Relaxed structures: TaWMoP3

The amount of C in TaWMoP3 was varied, by putting it in place of one P atom (next to 1 Mo, 3 Ta and 2 W) in cells of 36, 18 and 12 atoms. In each cell the atoms and the lattice relaxed.

TaWMoP3 (Cm), relaxed in PBEsol (GPAW):
{"group": "Cm", "cell": {"a": 8.557, "b": 3.234, "c": 6.476, "beta": 101.19}, "sites": [["Mo", "2a", 0.0012, 0, 0.9999], ["P", "2a", 0.1107, 0.5, 0.2748], ["P", "2a", 0.2805, 0, 0.9489], ["P", "2a", 0.442, 0.5, 0.6099], ["Ta", "2a", 0.1667, 0.5, 0.6666], ["W", "2a", 0.3323, 0, 0.3332]]}

C substituting for P (next to 1 Mo, 3 Ta and 2 W) in TaWMoP3 (Cm), 5.56% C, relaxed in PBEsol (GPAW):
36
Lattice="2.9545 4.8313 6.3377 2.9545 -4.8313 6.3377 8.4996 0 0.0288" pbc="T T T"
Mo 8.464 0 0.103
P 6.035 0 0.322
Ta 6.729 -1.521 2.138
Ta 6.729 1.521 2.138
Ta 2.274 0 2.156
P 4.251 -1.584 2.471
P 4.251 1.584 2.471
C 8.493 0 2.558
W 4.81 -3.21 4.233
W 9.044 -1.528 4.181
W 4.808 0 4.237
W 9.044 1.528 4.181
W 4.81 3.21 4.233
P 2.357 -3.216 4.608
P 6.623 -1.597 4.611
P 2.377 0 4.608
P 6.623 1.597 4.611
P 2.357 3.216 4.608
Mo 7.19 -3.227 6.35
Mo 11.445 -1.61 6.367
Mo 7.201 0 6.36
Mo 11.445 1.61 6.367
Mo 7.19 3.227 6.35
P 4.737 -3.226 6.672
P 9.012 -1.633 6.671
P 4.763 0 6.678
P 9.012 1.633 6.671
P 4.737 3.226 6.672
Ta 5.365 -1.616 8.458
Ta 9.614 0 8.457
Ta 5.365 1.616 8.458
P 11.448 -1.626 8.828
P 7.205 0 8.829
P 11.448 1.626 8.828
W 12.013 0 10.579
P 9.567 0 10.937

C substituting for P (next to 1 Mo, 3 Ta and 2 W) in TaWMoP3 (Cm), 11.1% C, relaxed in PBEsol (GPAW):
18
Lattice="4.2197 -4.8125 0.0087 -4.2197 -4.8125 -0.0087 1.2945 0 -6.2958" pbc="T T T"
Mo 5.488 -4.813 -6.207
P -1.146 -6.434 -5.982
P 3.073 -4.813 -5.983
P -1.146 -3.191 -5.982
Ta -0.458 -8.104 -4.191
Ta -0.661 -4.813 -4.173
Ta -0.458 -1.521 -4.191
P 1.297 -6.406 -3.858
P 1.297 -3.219 -3.858
C -2.927 -4.813 -3.788
W -2.391 -6.344 -2.174
W -2.391 -3.281 -2.174
W 1.842 -4.813 -2.103
P -0.588 -8.029 -1.721
P -0.576 -4.813 -1.73
P -0.588 -1.596 -1.721
Mo -0.015 -6.412 -0.001
Mo -0.015 -3.213 -0.001

C substituting for P (next to 1 Mo, 3 Ta and 2 W) in TaWMoP3 (Cm), 16.7% C, relaxed in PBEsol (GPAW):
12
Lattice="-4.2021 1.6078 -0.0049 -0.0119 6.3991 -0.0073 -2.8998 -1.587 -6.2494" pbc="T T T"
Mo -2.951 4.835 -6.161
P -5.365 4.828 -5.974
P -5.321 1.62 -5.923
Ta -4.645 3.299 -4.177
Ta -4.792 6.35 -4.138
P -2.891 1.588 -3.83
C -2.911 4.806 -3.781
W -2.39 3.292 -2.157
W -2.382 6.305 -2.182
P -4.824 3.2 -1.727
P -4.755 6.419 -1.694
Mo -0.013 3.183 -0.005
